Computed properties of PdRu3Ge4 (Pm)

This crystal was built from NiGe (Pnma) by replacing 25% of the Ni by Pd in an ordered pattern, then replacing Ni by Ru.

We optimised the atoms and lattice with plane-wave PBEsol in VASP, keeping the symmetry. For comparison we relaxed it with the machine-learned potential PET-OMat-S.

Computing times, on virtual CPUs of a shared server
Method | k-points | One run
PBEsol (VASP) | 7×11×7 | 2.2 min on 6 CPUs
r2SCAN (VASP) | 7×11×7 | 3.8 min on 8 CPUs
PET-OMat-S | n/a | under 1 s on 1 CPU
One run is the wall time to compute the 8-atom cell from scratch, at fixed geometry with those k-points, plus any analysis of its bands, orbitals and charges, which differs between methods.

The cell's proportions changed by 24% as it relaxed. The density of states is a broadened average over interpolated bands, and can be 20% or more from the value at the Fermi level itself.

Monoclinic, Pm (No. 6), with a = 5.880 Å, b = 3.097 Å, c = 6.486 Å, β = 90.5°
Pd 1a (0.506, 0, 0.701)
Ru 1b (0.493, 1/2, 0.297), 1a (0.004, 0, 0.804), 1b (0.993, 1/2, 0.197)
Ge 1a (0.695, 0, 0.063), 1b (0.302, 1/2, 0.947), 1a (0.192, 0, 0.441), 1b (0.814, 1/2, 0.550)

Property | PBEsol | PET-OMat-S
Formation energy (eV/atom) | −0.334 | −0.291
Volume per atom (Å³) | 14.77 | 15.35
Bulk modulus (GPa) | n/a | 164
Density of states at E_F (states/eV per atom) | 0.47 | n/a

It has no band gap in PBEsol, and the states at the Fermi level are mainly Ru d.

At 0 K, PET-OMat-S finds no imaginary vibration in a supercell of 16 atoms.